Relaxed structures: YScO3

Biaxial strain was applied to YScO3 in the (001) plane. Positive strain is tensile. Indices refer to the conventional cell of the ordered crystal (P2/m). On the hexagonal axes of the simpler crystal in which Sc and Y aren't told apart, (001) is of the type {10-10}. The atoms and the rest of the lattice relaxed, so that the only stress is the imposed one.

YScO3 (P2/m), -1% biaxial strain in the (001) plane, relaxed in PBE (VASP):
{"group": "P2/m", "cell": {"a": 5.744, "b": 3.551, "c": 6.135, "beta": 90.74}, "sites": [["O", "1a", 0, 0, 0], ["O", "1f", 0, 0.5, 0.5], ["O", "2m", 0.348, 0, 0.6783], ["O", "2n", 0.3575, 0.5, 0.1555], ["Sc", "2n", 0.2676, 0.5, 0.8347], ["Y", "2m", 0.2351, 0, 0.3271]]}

YScO3 (P2/m), -0.5% biaxial strain in the (001) plane, relaxed in PBE (VASP):
{"group": "P2/m", "cell": {"a": 5.773, "b": 3.569, "c": 6.1, "beta": 91.16}, "sites": [["O", "1a", 0, 0, 0], ["O", "1f", 0, 0.5, 0.5], ["O", "2m", 0.3485, 0, 0.6786], ["O", "2n", 0.3575, 0.5, 0.1558], ["Sc", "2n", 0.2687, 0.5, 0.8323], ["Y", "2m", 0.2346, 0, 0.3252]]}

YScO3 (P2/m), +0.5% biaxial strain in the (001) plane, relaxed in PBE (VASP):
{"group": "P2/m", "cell": {"a": 5.831, "b": 3.605, "c": 6.037, "beta": 91.96}, "sites": [["O", "1a", 0, 0, 0], ["O", "1f", 0, 0.5, 0.5], ["O", "2m", 0.3494, 0, 0.6795], ["O", "2n", 0.3574, 0.5, 0.1564], ["Sc", "2n", 0.2709, 0.5, 0.8278], ["Y", "2m", 0.234, 0, 0.3215]]}

YScO3 (P2/m), +1% biaxial strain in the (001) plane, relaxed in PBE (VASP):
{"group": "P2/m", "cell": {"a": 5.86, "b": 3.623, "c": 6.008, "beta": 92.34}, "sites": [["O", "1a", 0, 0, 0], ["O", "1f", 0, 0.5, 0.5], ["O", "2m", 0.3497, 0, 0.6801], ["O", "2n", 0.3574, 0.5, 0.1567], ["Sc", "2n", 0.2719, 0.5, 0.8257], ["Y", "2m", 0.2338, 0, 0.3198]]}

YScO3 (P2/m), +1% biaxial strain in the (001) plane, other dimensions held, relaxed in PBE (VASP):
{"group": "P2/m", "cell": {"a": 5.86, "b": 3.623, "c": 6.067, "beta": 91.58}, "sites": [["O", "1a", 0, 0, 0], ["O", "1f", 0, 0.5, 0.5], ["O", "2m", 0.3495, 0, 0.6792], ["O", "2n", 0.3572, 0.5, 0.1562], ["Sc", "2n", 0.2726, 0.5, 0.8282], ["Y", "2m", 0.2335, 0, 0.3214]]}
